Computed properties of Sn3SiC4 (Amm2)

Sn3SiC4 was modelled from SiC (F-43m) by replacing 75% of the Si by Sn in an ordered pattern, then rearranging the Sn and Si atoms into a pattern of space group Imm2.

We optimised the atoms and lattice with plane-wave PBE in our DFT code, keeping the symmetry. We then ran the hybrid HSE06 (our DFT code) on the result. For comparison we relaxed it with the machine-learned potential MACE-MPA-0.

Computing times, on virtual CPUs of a shared Intel Xeon (Granite Rapids) server
Method | k-points | One run
PBE (our DFT code) | 5×5×5 | 2.8 min on 1 CPU
rSCAN (VASP) | 5×5×5 | not given
HSE06 (our DFT code) | 3×3×3 | 6.4 min on 1 CPU
MACE-MPA-0 | n/a | under 1 s on 1 CPU
One run is the wall time to compute the 16-atom cell from scratch, at fixed geometry with those k-points, plus any analysis of its bands, orbitals and charges, which differs between methods.

The formation energy's elemental references include diamond-cubic C.

The crystal is orthorhombic (Amm2). Its 16-atom cell in POSCAR format:
Sn3SiC4
1.0
-4.9212 -0.0031 -4.9096
-4.9212 -4.9096 -0.0031
0 4.9127 4.9127
C Sn Si
8 6 2
Direct
0.5003 0.5003 0.5003
0.0192 0.0192 0.0192
0.0003 0.0003 0.5003
0.5192 0.5192 0.0192
0.9894 0.4894 0.4681
0.4894 0.9894 0.0107
0.9894 0.4894 0.0107
0.4894 0.9894 0.4681
0.3745 0.3745 0.1258
0.8745 0.8745 0.6232
0.3745 0.3745 0.6232
0.8745 0.8745 0.1258
0.375 0.875 0.625
0.875 0.375 0.625
0.8778 0.3778 0.1278
0.3778 0.8778 0.1278

At 0 K, PBE finds no imaginary vibration at the zone centre. In PBE another ordering, of space group P-43m, lies 33 meV/atom lower.

Band gap (eV): PBE gives 0.95, HSE06 gives 1.62
Formation energy (eV/atom): PBE gives 0.597, MACE-MPA-0 gives 0.535
Volume per atom (Å³): PBE gives 14.83, MACE-MPA-0 gives 14.85
Bulk modulus (GPa): PBE gives 140, MACE-MPA-0 gives 153

In PBE the valence edge is mainly C p.